Relaxed structures: GeV3C3Sn

Hydrostatic pressure was applied to GeV3C3Sn. The atoms and the lattice relaxed at each pressure.

GeV3C3Sn (Pmm2), relaxed in PBEsol (VASP):
{"group": "Pmm2", "cell": {"a": 3.315, "b": 6.759, "c": 5.098}, "sites": [["C", "1d", 0.5, 0.5, 0.5648], ["C", "2g", 0, 0.2714, 0.9842], ["Ge", "1c", 0.5, 0, 0.4744], ["Sn", "1b", 0, 0.5, 0.2978], ["V", "1a", 0, 0, 0.1022], ["V", "2h", 0.5, 0.2679, 0.7962]]}

GeV3C3Sn (Pmm2), at 2 GPa, relaxed in PBEsol (VASP):
{"group": "Pmm2", "cell": {"a": 3.299, "b": 6.718, "c": 5.081}, "sites": [["C", "1d", 0.5, 0.5, 0.565], ["C", "2g", 0, 0.2725, 0.9847], ["Ge", "1c", 0.5, 0, 0.4729], ["Sn", "1b", 0, 0.5, 0.2989], ["V", "1a", 0, 0, 0.102], ["V", "2h", 0.5, 0.2669, 0.7959]]}

GeV3C3Sn (Pmm2), at 4 GPa, relaxed in PBEsol (VASP):
{"group": "Pmm2", "cell": {"a": 3.284, "b": 6.679, "c": 5.066}, "sites": [["C", "1d", 0.5, 0.5, 0.5653], ["C", "2g", 0, 0.2735, 0.9851], ["Ge", "1c", 0.5, 0, 0.4715], ["Sn", "1b", 0, 0.5, 0.2998], ["V", "1a", 0, 0, 0.1019], ["V", "2h", 0.5, 0.2659, 0.7957]]}

GeV3C3Sn (Pmm2), at 6 GPa, relaxed in PBEsol (VASP):
{"group": "Pmm2", "cell": {"a": 3.27, "b": 6.642, "c": 5.053}, "sites": [["C", "1d", 0.5, 0.5, 0.5656], ["C", "2g", 0, 0.2745, 0.9855], ["Ge", "1c", 0.5, 0, 0.4701], ["Sn", "1b", 0, 0.5, 0.3008], ["V", "1a", 0, 0, 0.1017], ["V", "2h", 0.5, 0.265, 0.7954]]}
